Relaxed structures: ScInO3

In ScInO3, one In atom in 8 (site 1 of 2) was replaced by Ge, Cd or Sn. All runs used one cell of 40 atoms, in which the atoms and the lattice relaxed.

ScInO3 (R3), relaxed in HISS:
{"group": "R3", "cell": {"a": 5.423, "c": 14.947}, "sites": [["In", "3a", 0, 0, 0.2962], ["In", "3a", 0, 0, 0.4983], ["O", "9b", 0.0245, 0.3087, 0.5957], ["O", "9b", 0.0354, 0.6825, 0.0725], ["Sc", "3a", 0, 0, 0.002], ["Sc", "3a", 0, 0, 0.6987]]}

Ge substituting for In (site 1 of 2) in ScInO3 (R3), 1 in 8, spin-polarized, relaxed in r2SCAN:
{"group": "R3", "cell": {"a": 10.919, "c": 14.534}, "sites": [["Ge", "3a", 0, 0, 0.5043], ["In", "3a", 0, 0, 0.7114], ["In", "9b", 0.1666, 0.3343, 0.8358], ["In", "9b", 0.1684, 0.3374, 0.0499], ["O", "9b", 0.0094, 0.8173, 0.7371], ["O", "9b", 0.0103, 0.1714, 0.9212], ["O", "9b", 0.0137, 0.3153, 0.7336], ["O", "9b", 0.0173, 0.8695, 0.4173], ["O", "9b", 0.0213, 0.6748, 0.9279], ["O", "9b", 0.148, 0.009, 0.5833], ["O", "9b", 0.1595, 0.4858, 0.9286], ["O", "9b", 0.1784, 0.1525, 0.0696], ["Sc", "3a", 0, 0, 0.3029], ["Sc", "3a", 0, 0, 0.9939], ["Sc", "9b", 0.0009, 0.5026, 0.2945], ["Sc", "9b", 0.167, 0.3346, 0.3305]]}

Ge substituting for In (site 1 of 2) in ScInO3 (R3), 1 in 8, spin-polarized, relaxed in PBEsol:
{"group": "R3", "cell": {"a": 10.886, "c": 14.558}, "sites": [["Ge", "3a", 0, 0, 0.5044], ["In", "3a", 0, 0, 0.711], ["In", "9b", 0.1667, 0.3344, 0.836], ["In", "9b", 0.1683, 0.3373, 0.0491], ["O", "9b", 0.0095, 0.8166, 0.7369], ["O", "9b", 0.0104, 0.1714, 0.9218], ["O", "9b", 0.0135, 0.3148, 0.7336], ["O", "9b", 0.018, 0.8693, 0.4166], ["O", "9b", 0.0203, 0.674, 0.9277], ["O", "9b", 0.1493, 0.0091, 0.5839], ["O", "9b", 0.1595, 0.4863, 0.9286], ["O", "9b", 0.1783, 0.1518, 0.0694], ["Sc", "3a", 0, 0, 0.3034], ["Sc", "3a", 0, 0, 0.9938], ["Sc", "9b", 0.001, 0.5025, 0.2951], ["Sc", "9b", 0.1671, 0.3346, 0.3304]]}

Cd substituting for In (site 1 of 2) in ScInO3 (R3), 1 in 8, spin-polarized, relaxed in r2SCAN:
{"group": "R3", "cell": {"a": 10.926, "c": 15.104}, "sites": [["Cd", "3a", 0, 0, 0.5013], ["In", "3a", 0, 0, 0.7025], ["In", "9b", 0.0004, 0.5003, 0.5017], ["In", "9b", 0.0013, 0.4999, 0.7033], ["O", "9b", 0.0115, 0.32, 0.7384], ["O", "9b", 0.0118, 0.8197, 0.738], ["O", "9b", 0.013, 0.8563, 0.4007], ["O", "9b", 0.0164, 0.6757, 0.927], ["O", "9b", 0.0172, 0.1758, 0.928], ["O", "9b", 0.1585, 0.4825, 0.9269], ["O", "9b", 0.16, 0.008, 0.5973], ["O", "9b", 0.1783, 0.1529, 0.0712], ["Sc", "3a", 0, 0, 0.3009], ["Sc", "3a", 0, 0, 0.9984], ["Sc", "9b", 0.1664, 0.8323, 0.6349], ["Sc", "9b", 0.1665, 0.3334, 0.3314]]}

Cd substituting for In (site 1 of 2) in ScInO3 (R3), 1 in 8, spin-polarized, relaxed in PBEsol:
{"group": "R3", "cell": {"a": 10.89, "c": 15.102}, "sites": [["Cd", "3a", 0, 0, 0.5015], ["In", "3a", 0, 0, 0.7023], ["In", "9b", 0.0004, 0.5003, 0.502], ["In", "9b", 0.0012, 0.4999, 0.7035], ["O", "9b", 0.0113, 0.3191, 0.7382], ["O", "9b", 0.0116, 0.8189, 0.7378], ["O", "9b", 0.0138, 0.8573, 0.4008], ["O", "9b", 0.016, 0.6751, 0.9271], ["O", "9b", 0.0167, 0.1752, 0.928], ["O", "9b", 0.1583, 0.4831, 0.927], ["O", "9b", 0.1605, 0.0083, 0.5971], ["O", "9b", 0.1781, 0.1521, 0.071], ["Sc", "3a", 0, 0, 0.3013], ["Sc", "3a", 0, 0, 0.9982], ["Sc", "9b", 0, 0.4998, 0.9979], ["Sc", "9b", 0.1664, 0.8325, 0.6352]]}

Cd substituting for In (site 1 of 2) in ScInO3 (R3), 1 in 8, spin-polarized, relaxed in HSE06:
{"group": "R3", "cell": {"a": 10.903, "c": 15.143}, "sites": [["Cd", "3a", 0, 0, 0.5013], ["In", "3a", 0, 0, 0.7019], ["In", "9b", 0.0004, 0.5002, 0.5018], ["In", "9b", 0.0015, 0.4999, 0.7022], ["O", "9b", 0.0118, 0.3205, 0.7381], ["O", "9b", 0.0122, 0.8202, 0.7378], ["O", "9b", 0.0124, 0.8561, 0.4002], ["O", "9b", 0.0165, 0.676, 0.9273], ["O", "9b", 0.0172, 0.176, 0.9283], ["O", "9b", 0.1587, 0.4825, 0.9271], ["O", "9b", 0.1599, 0.0079, 0.5977], ["O", "9b", 0.1785, 0.1534, 0.0709], ["Sc", "3a", 0, 0, 0.3016], ["Sc", "3a", 0, 0, 0.9984], ["Sc", "9b", 0.1664, 0.8323, 0.6362], ["Sc", "9b", 0.1664, 0.3334, 0.3313]]}

Cd substituting for In (site 1 of 2) in ScInO3 (R3), 1 in 8, spin-polarized, relaxed in HISS:
{"group": "R3", "cell": {"a": 10.868, "c": 15.026}, "sites": [["Cd", "3a", 0, 0, 0.5012], ["In", "3a", 0, 0, 0.7023], ["In", "9b", 0.0003, 0.5002, 0.5017], ["In", "9b", 0.0015, 0.4999, 0.7025], ["O", "9b", 0.0116, 0.8557, 0.4005], ["O", "9b", 0.012, 0.3576, 0.4048], ["O", "9b", 0.0126, 0.8211, 0.7378], ["O", "9b", 0.0174, 0.6767, 0.9273], ["O", "9b", 0.018, 0.1766, 0.9282], ["O", "9b", 0.1584, 0.4818, 0.9271], ["O", "9b", 0.1592, 0.0081, 0.5975], ["O", "9b", 0.1789, 0.1543, 0.071], ["Sc", "3a", 0, 0, 0.3013], ["Sc", "3a", 0, 0, 0.9985], ["Sc", "9b", 0.1663, 0.8323, 0.6358], ["Sc", "9b", 0.1665, 0.3334, 0.3313]]}

Sn substituting for In (site 1 of 2) in ScInO3 (R3), 1 in 8, relaxed in r2SCAN:
{"group": "R3", "cell": {"a": 10.937, "c": 14.867}, "sites": [["In", "3a", 0, 0, 0.7154], ["In", "9b", 0.0001, 0.4994, 0.7093], ["In", "9b", 0.167, 0.3344, 0.8354], ["O", "9b", 0.0104, 0.8167, 0.7374], ["O", "9b", 0.0121, 0.3162, 0.7357], ["O", "9b", 0.0151, 0.1746, 0.9251], ["O", "9b", 0.0152, 0.8627, 0.4091], ["O", "9b", 0.0184, 0.6752, 0.9276], ["O", "9b", 0.1551, 0.0078, 0.589], ["O", "9b", 0.1592, 0.4847, 0.9275], ["O", "9b", 0.1779, 0.1509, 0.0703], ["Sc", "3a", 0, 0, 0.2986], ["Sc", "3a", 0, 0, 0.9961], ["Sc", "9b", 0.1661, 0.8319, 0.6322], ["Sc", "9b", 0.1669, 0.334, 0.3305], ["Sn", "3a", 0, 0, 0.5031]]}

Sn substituting for In (site 1 of 2) in ScInO3 (R3), 1 in 8, relaxed in PBEsol:
{"group": "R3", "cell": {"a": 10.901, "c": 14.898}, "sites": [["In", "3a", 0, 0, 0.7141], ["In", "9b", 0.0002, 0.4994, 0.7087], ["In", "9b", 0.167, 0.3342, 0.8357], ["O", "9b", 0.0103, 0.8162, 0.7372], ["O", "9b", 0.0119, 0.3156, 0.7357], ["O", "9b", 0.0148, 0.1741, 0.9254], ["O", "9b", 0.0159, 0.8627, 0.4083], ["O", "9b", 0.0174, 0.6744, 0.9275], ["O", "9b", 0.1561, 0.0078, 0.5897], ["O", "9b", 0.1591, 0.4852, 0.9275], ["O", "9b", 0.1778, 0.1503, 0.0701], ["Sc", "3a", 0, 0, 0.299], ["Sc", "3a", 0, 0, 0.9961], ["Sc", "9b", 0.1662, 0.8319, 0.6329], ["Sc", "9b", 0.167, 0.334, 0.3304], ["Sn", "3a", 0, 0, 0.5033]]}

Sn substituting for In (site 1 of 2) in ScInO3 (R3), 1 in 8, relaxed in HSE06:
{"group": "R3", "cell": {"a": 10.911, "c": 14.917}, "sites": [["In", "3a", 0, 0, 0.7128], ["In", "9b", 0.0001, 0.4993, 0.708], ["In", "9b", 0.167, 0.3342, 0.8355], ["O", "9b", 0.0107, 0.8176, 0.737], ["O", "9b", 0.0124, 0.3168, 0.7355], ["O", "9b", 0.0145, 0.8622, 0.4086], ["O", "9b", 0.0154, 0.1749, 0.9257], ["O", "9b", 0.0183, 0.6753, 0.9278], ["O", "9b", 0.1548, 0.0074, 0.5894], ["O", "9b", 0.1593, 0.4847, 0.9278], ["O", "9b", 0.1783, 0.1516, 0.0701], ["Sc", "3a", 0, 0, 0.2997], ["Sc", "3a", 0, 0, 0.9964], ["Sc", "9b", 0.1661, 0.8318, 0.6334], ["Sc", "9b", 0.1669, 0.334, 0.3306], ["Sn", "3a", 0, 0, 0.503]]}
